Relaxed structures: Cu5NiSn2

Hydrostatic pressure was applied to Cu5NiSn2. The atoms and the lattice relaxed at each pressure.

Cu5NiSn2 (Amm2), at 2.5 GPa, relaxed in PBEsol (VASP):
{"group": "Amm2", "cell": {"a": 4.234, "b": 5.358, "c": 9.41}, "sites": [["Cu", "2b", 0.5, 0, 0.8435], ["Cu", "4d", 0, 0.2347, 0.923], ["Cu", "4e", 0.5, 0.2361, 0.0756], ["Ni", "2a", 0, 0, 0.1645], ["Sn", "2a", 0, 0, 0.6673], ["Sn", "2b", 0.5, 0, 0.3275]]}

Cu5NiSn2 (Amm2), at 5 GPa, relaxed in PBEsol (VASP):
{"group": "Amm2", "cell": {"a": 4.218, "b": 5.324, "c": 9.354}, "sites": [["Cu", "2b", 0.5, 0, 0.8431], ["Cu", "4d", 0, 0.2353, 0.9229], ["Cu", "4e", 0.5, 0.2368, 0.0757], ["Ni", "2a", 0, 0, 0.1646], ["Sn", "2a", 0, 0, 0.6674], ["Sn", "2b", 0.5, 0, 0.3276]]}

Cu5NiSn2 (Amm2), at 7.5 GPa, relaxed in PBEsol (VASP):
{"group": "Amm2", "cell": {"a": 4.202, "b": 5.293, "c": 9.307}, "sites": [["Cu", "2b", 0.5, 0, 0.8428], ["Cu", "4d", 0, 0.2359, 0.9228], ["Cu", "4e", 0.5, 0.2373, 0.0758], ["Ni", "2a", 0, 0, 0.1647], ["Sn", "2a", 0, 0, 0.6676], ["Sn", "2b", 0.5, 0, 0.3276]]}

Cu5NiSn2 (Amm2), at 10 GPa, relaxed in PBEsol (VASP):
{"group": "Amm2", "cell": {"a": 4.187, "b": 5.264, "c": 9.261}, "sites": [["Cu", "2b", 0.5, 0, 0.8425], ["Cu", "4d", 0, 0.2363, 0.9227], ["Cu", "4e", 0.5, 0.2378, 0.076], ["Ni", "2a", 0, 0, 0.1648], ["Sn", "2a", 0, 0, 0.6676], ["Sn", "2b", 0.5, 0, 0.3277]]}
